Relaxed structures: Si

In pure Si, one Si atom in 36 (site 2 of 3) was replaced by F, Na or W. All runs used one cell of 36 atoms, in which the atoms and the lattice relaxed.

F substituting for Si (site 2 of 3) in Si (Cmcm), 1 in 36, relaxed in r2SCAN:
36
Lattice="5.7195 -5.2692 -0.1164 -5.7195 -5.2692 -0.1164 0 -0.2764 -12.7767" pbc="T T T"
Si 0.048 -8.341 -12.233
Si 1.906 -4.96 -12.219
Si -1.954 -3.072 -12.117
Si 0.033 -10.668 -11.876
Si -1.939 -5.398 -11.76
Si 0.122 -6.218 -11.025
Si 3.691 -6.218 -11.025
Si -3.813 -6.31 -10.708
F 1.906 -2.672 -10.671
Si 0.032 -6.038 -8.645
Si 3.781 -6.038 -8.645
Si -3.813 -5.953 -8.44
Si -0.053 -10.23 -7.825
Si -1.853 -4.961 -7.709
Si 1.906 -4.977 -7.708
Si -0.002 -7.981 -7.299
Si -1.904 -2.712 -7.182
Si 1.906 -2.725 -7.144
Si -1.896 -7.875 -5.888
Si 1.906 -7.882 -5.899
Si -0.011 -2.606 -5.771
Si -1.896 -5.618 -5.417
Si 1.906 -5.618 -5.398
Si -0.01 -0.349 -5.301
Si -3.813 -4.608 -4.518
Si -0.016 -4.595 -4.509
Si 3.829 -4.595 -4.509
Si -3.813 -4.701 -2.155
Si -0.082 -4.726 -2.169
Si 3.895 -4.726 -2.169
Si 1.906 -5.768 -1.518
Si -1.986 -5.856 -1.242
Si 0.079 -0.587 -1.126
Si 1.906 -7.997 -0.951
Si -1.964 -8.18 -0.757
Si 0.058 -2.91 -0.64

F substituting for Si (site 2 of 3) in Si (Cmcm), 1 in 36, relaxed in PBEsol:
36
Lattice="5.695 -5.25 -0.1159 -5.695 -5.25 -0.1159 0 -0.2746 -12.7513" pbc="T T T"
Si 0.053 -8.298 -12.203
Si 1.898 -4.878 -12.225
Si -1.951 -3.048 -12.087
Si 0.03 -10.627 -11.848
Si -1.929 -5.377 -11.732
Si 0.15 -6.176 -11.018
Si 3.647 -6.176 -11.018
Si -3.797 -6.311 -10.688
F 1.898 -2.707 -10.638
Si 0.038 -6.013 -8.644
Si 3.759 -6.013 -8.644
Si -3.797 -5.93 -8.424
Si -0.061 -10.188 -7.819
Si 1.898 -4.961 -7.683
Si -1.838 -4.939 -7.703
Si 0 -7.942 -7.292
Si -1.898 -2.692 -7.176
Si 1.898 -2.712 -7.129
Si 1.898 -7.854 -5.887
Si -1.884 -7.848 -5.876
Si -0.014 -2.598 -5.76
Si -1.886 -5.594 -5.416
Si 1.898 -5.595 -5.377
Si -0.012 -0.344 -5.3
Si -3.797 -4.593 -4.51
Si -0.019 -4.573 -4.491
Si 3.816 -4.573 -4.491
Si -3.797 -4.693 -2.152
Si -0.093 -4.71 -2.157
Si 3.89 -4.71 -2.157
Si 1.898 -5.75 -1.525
Si -1.98 -5.851 -1.23
Si 0.082 -0.601 -1.114
Si 1.898 -7.976 -0.953
Si -1.983 -8.171 -0.721
Si 0.085 -2.921 -0.606

F substituting for Si (site 2 of 3) in Si (Cmcm), 1 in 36, relaxed in r2SCAN+rVV10:
36
Lattice="5.7057 -5.2597 -0.1189 -5.7057 -5.2597 -0.1189 0 -0.2826 -12.7427" pbc="T T T"
Si 0.052 -8.345 -12.192
Si 1.902 -4.946 -12.199
Si -1.954 -3.085 -12.073
Si 0.035 -10.673 -11.851
Si -1.937 -5.414 -11.732
Si 0.13 -6.217 -11.001
Si 3.674 -6.217 -11.001
Si -3.804 -6.334 -10.683
F 1.902 -2.709 -10.617
Si 0.034 -6.018 -8.631
Si 3.77 -6.018 -8.631
Si -3.804 -5.934 -8.426
Si -0.054 -10.2 -7.82
Si 1.902 -4.957 -7.694
Si -1.848 -4.94 -7.701
Si -0.002 -7.956 -7.287
Si -1.9 -2.697 -7.168
Si 1.902 -2.71 -7.128
Si -1.89 -7.853 -5.873
Si 1.902 -7.86 -5.885
Si -0.012 -2.593 -5.754
Si -1.891 -5.599 -5.41
Si 1.902 -5.6 -5.386
Si -0.011 -0.34 -5.291
Si -3.804 -4.595 -4.508
Si -0.017 -4.579 -4.497
Si 3.821 -4.579 -4.497
Si -3.804 -4.701 -2.153
Si -0.085 -4.724 -2.165
Si 3.888 -4.724 -2.165
Si 1.902 -5.767 -1.522
Si -1.981 -5.861 -1.247
Si 0.079 -0.601 -1.128
Si 1.902 -7.992 -0.952
Si -1.963 -8.178 -0.749
Si 0.061 -2.919 -0.63

Na substituting for Si (site 2 of 3) in Si (Cmcm), 1 in 36, spin-polarized, relaxed in r2SCAN:
36
Lattice="5.6176 -5.4193 -0.0323 -5.6176 -5.4193 -0.0323 0 -0.077 -12.779" pbc="T T T"
Si -0.296 -8.352 -12.246
Si -1.576 -2.932 -12.214
Si -0.103 -10.627 -11.788
Si -1.769 -5.208 -11.756
Si 1.873 -5.34 -11.655
Si -0.009 -6.458 -10.864
Si 3.754 -6.458 -10.864
Si -3.745 -5.463 -10.622
Na 1.873 -2.912 -10.436
Si -0.022 -6.286 -8.511
Si 3.767 -6.286 -8.511
Si -3.745 -6.118 -8.4
Si 1.873 -5.164 -7.68
Si -0.046 -10.554 -7.589
Si -1.826 -5.135 -7.557
Si -0.013 -8.251 -7.174
Si 1.873 -2.833 -7.166
Si -1.86 -2.831 -7.142
Si -1.879 -8.086 -5.754
Si 1.873 -8.088 -5.78
Si 0.006 -2.667 -5.722
Si 1.873 -5.78 -5.369
Si -1.866 -5.782 -5.275
Si -0.007 -0.363 -5.242
Si -3.745 -4.657 -4.445
Si 0.026 -4.691 -4.446
Si 3.719 -4.691 -4.446
Si 0.041 -4.655 -2.092
Si 3.705 -4.655 -2.092
Si -3.745 -4.559 -2.101
Si -1.917 -5.737 -1.271
Si 1.873 -5.789 -1.18
Si 0.044 -0.318 -1.239
Si -2.299 -8.051 -0.912
Si 0.427 -2.632 -0.88
Si 1.873 -8.068 -0.76

Na substituting for Si (site 2 of 3) in Si (Cmcm), 1 in 36, spin-polarized, relaxed in PBEsol:
36
Lattice="5.603 -5.3929 -0.035 -5.603 -5.3929 -0.035 0 -0.0832 -12.744" pbc="T T T"
Si -0.315 -8.33 -12.22
Si -1.553 -2.937 -12.185
Si -0.104 -10.607 -11.771
Si 1.868 -5.326 -11.691
Si -1.764 -5.215 -11.736
Si 0.003 -6.44 -10.843
Si 3.732 -6.44 -10.843
Si -3.735 -5.417 -10.597
Na 1.868 -2.918 -10.387
Si -0.02 -6.238 -8.499
Si 3.755 -6.238 -8.499
Si -3.735 -6.077 -8.381
Si 1.868 -5.119 -7.666
Si -0.049 -10.486 -7.576
Si -1.819 -5.093 -7.541
Si -0.011 -8.189 -7.161
Si -1.857 -2.797 -7.126
Si 1.868 -2.8 -7.142
Si 1.868 -8.037 -5.766
Si -1.872 -8.037 -5.74
Si 0.004 -2.644 -5.705
Si 1.868 -5.735 -5.359
Si -1.861 -5.742 -5.262
Si -0.007 -0.349 -5.227
Si 0.024 -4.655 -4.431
Si 3.711 -4.655 -4.431
Si -3.735 -4.623 -4.431
Si 0.033 -4.64 -2.081
Si 3.702 -4.64 -2.081
Si -3.735 -4.549 -2.09
Si -1.915 -5.746 -1.277
Si 1.868 -5.805 -1.235
Si 0.048 -0.353 -1.242
Si -2.364 -8.05 -0.869
Si 0.496 -2.657 -0.834
Si 1.868 -8.06 -0.727

Na substituting for Si (site 2 of 3) in Si (Cmcm), 1 in 36, spin-polarized, relaxed in r2SCAN+rVV10:
36
Lattice="5.6034 -5.4127 -0.0338 -5.6034 -5.4127 -0.0338 0 -0.0808 -12.7486" pbc="T T T"
Si -0.303 -8.348 -12.22
Si -1.565 -2.935 -12.186
Si -0.105 -10.621 -11.765
Si -1.762 -5.208 -11.731
Si 1.868 -5.33 -11.629
Si -0.007 -6.459 -10.84
Si 3.743 -6.459 -10.84
Si -3.736 -5.44 -10.593
Na 1.868 -2.9 -10.409
Si -0.022 -6.28 -8.495
Si 3.757 -6.28 -8.495
Si -3.736 -6.114 -8.38
Si 1.868 -5.157 -7.667
Si -0.047 -10.542 -7.575
Si -1.82 -5.129 -7.541
Si -0.013 -8.242 -7.163
Si 1.868 -2.832 -7.151
Si -1.855 -2.829 -7.129
Si 1.868 -8.08 -5.766
Si -1.874 -8.079 -5.739
Si 0.006 -2.666 -5.705
Si 1.868 -5.775 -5.357
Si -1.861 -5.779 -5.26
Si -0.007 -0.366 -5.226
Si -3.736 -4.653 -4.436
Si 0.026 -4.687 -4.435
Si 3.709 -4.687 -4.435
Si 0.04 -4.651 -2.089
Si 3.695 -4.651 -2.089
Si -3.736 -4.552 -2.1
Si -1.913 -5.735 -1.274
Si 1.868 -5.786 -1.181
Si 0.045 -0.322 -1.241
Si -2.308 -8.044 -0.914
Si 0.44 -2.632 -0.88
Si 1.868 -8.062 -0.759

W substituting for Si (site 2 of 3) in Si (Cmcm), 1 in 36, spin-polarized, relaxed in r2SCAN:
36
Lattice="5.7479 -5.3653 -0.0121 -5.7479 -5.3653 -0.0121 0 -0.0288 -12.7653" pbc="T T T"
Si -0.018 -8.164 -12.081
Si -1.898 -2.799 -12.069
W 1.916 -2.778 -12.144
Si 0.001 -10.465 -11.638
Si -1.917 -5.1 -11.626
Si 1.916 -5.129 -11.513
Si -0.028 -6.206 -10.751
Si 3.86 -6.206 -10.751
Si -3.832 -6.12 -10.701
Si -0.01 -6.163 -8.394
Si 3.842 -6.163 -8.394
Si -3.832 -6.119 -8.363
Si 1.916 -5.082 -7.564
Si -0.006 -10.441 -7.536
Si -1.909 -5.075 -7.524
Si -0.005 -8.148 -7.087
Si -1.911 -2.783 -7.075
Si 1.916 -2.783 -7.094
Si -1.923 -7.995 -5.699
Si 1.916 -7.998 -5.703
Si 0.007 -2.63 -5.687
Si 1.916 -5.705 -5.259
Si -1.922 -5.702 -5.228
Si 0.006 -0.337 -5.216
Si -3.832 -4.613 -4.374
Si 0.004 -4.636 -4.407
Si 3.828 -4.636 -4.407
Si -0.009 -4.585 -2.06
Si 3.841 -4.585 -2.06
Si -3.832 -4.55 -2.015
Si -1.918 -5.645 -1.175
Si 0.002 -0.28 -1.163
Si 1.916 -5.585 -1.122
Si -1.845 -7.956 -0.828
Si -0.071 -2.591 -0.816
Si 1.916 -7.917 -0.691

W substituting for Si (site 2 of 3) in Si (Cmcm), 1 in 36, spin-polarized, relaxed in PBEsol:
36
Lattice="5.7295 -5.3475 -0.0092 -5.7295 -5.3475 -0.0092 0 -0.0218 -12.7472" pbc="T T T"
Si -0.023 -8.129 -12.053
W 1.91 -2.78 -12.146
Si -1.887 -2.782 -12.044
Si 0.008 -10.43 -11.617
Si -1.918 -5.083 -11.608
Si 1.91 -5.097 -11.464
Si -0.037 -6.182 -10.727
Si 3.856 -6.182 -10.727
Si -3.82 -6.132 -10.693
Si -3.82 -6.099 -8.355
Si -0.012 -6.14 -8.376
Si 3.831 -6.14 -8.376
Si 1.91 -5.059 -7.556
Si -0.004 -10.402 -7.52
Si -1.905 -5.055 -7.511
Si -0.006 -8.115 -7.072
Si -1.904 -2.768 -7.063
Si 1.91 -2.767 -7.085
Si -1.918 -7.969 -5.688
Si 1.91 -7.973 -5.693
Si 0.008 -2.621 -5.679
Si 1.91 -5.685 -5.258
Si -1.92 -5.68 -5.219
Si 0.011 -0.333 -5.209
Si -3.82 -4.59 -4.36
Si 0.005 -4.62 -4.405
Si 3.815 -4.62 -4.405
Si -0.013 -4.569 -2.062
Si 3.833 -4.569 -2.062
Si -3.82 -4.513 -2.004
Si -1.918 -5.622 -1.17
Si 0.008 -0.275 -1.161
Si 1.91 -5.532 -1.098
Si -1.844 -7.934 -0.825
Si -0.066 -2.586 -0.816
Si 1.91 -7.869 -0.674

W substituting for Si (site 2 of 3) in Si (Cmcm), 1 in 36, spin-polarized, relaxed in r2SCAN+rVV10:
36
Lattice="5.7344 -5.3607 -0.0133 -5.7344 -5.3607 -0.0133 0 -0.0316 -12.7343" pbc="T T T"
W 1.911 -2.776 -12.119
Si -0.02 -8.159 -12.049
Si -1.891 -2.798 -12.036
Si 0.001 -10.456 -11.609
Si -1.913 -5.096 -11.596
Si 1.911 -5.121 -11.48
Si -0.029 -6.203 -10.725
Si 3.852 -6.203 -10.725
Si -3.823 -6.119 -10.676
Si -0.01 -6.161 -8.375
Si 3.833 -6.161 -8.375
Si -3.823 -6.117 -8.344
Si -0.007 -10.434 -7.521
Si -1.905 -5.073 -7.508
Si 1.911 -5.079 -7.549
Si -0.006 -8.145 -7.075
Si -1.906 -2.784 -7.061
Si 1.911 -2.784 -7.08
Si -1.919 -7.992 -5.684
Si 1.911 -7.995 -5.689
Si 0.007 -2.632 -5.671
Si -1.918 -5.702 -5.214
Si 1.911 -5.706 -5.246
Si 0.007 -0.342 -5.2
Si -3.823 -4.611 -4.363
Si 0.005 -4.636 -4.397
Si 3.818 -4.636 -4.397
Si -0.008 -4.58 -2.057
Si 3.831 -4.58 -2.057
Si -3.823 -4.542 -2.011
Si -1.914 -5.638 -1.175
Si 0.002 -0.277 -1.161
Si 1.911 -5.578 -1.119
Si -1.838 -7.946 -0.836
Si -0.073 -2.586 -0.822
Si 1.911 -7.908 -0.692
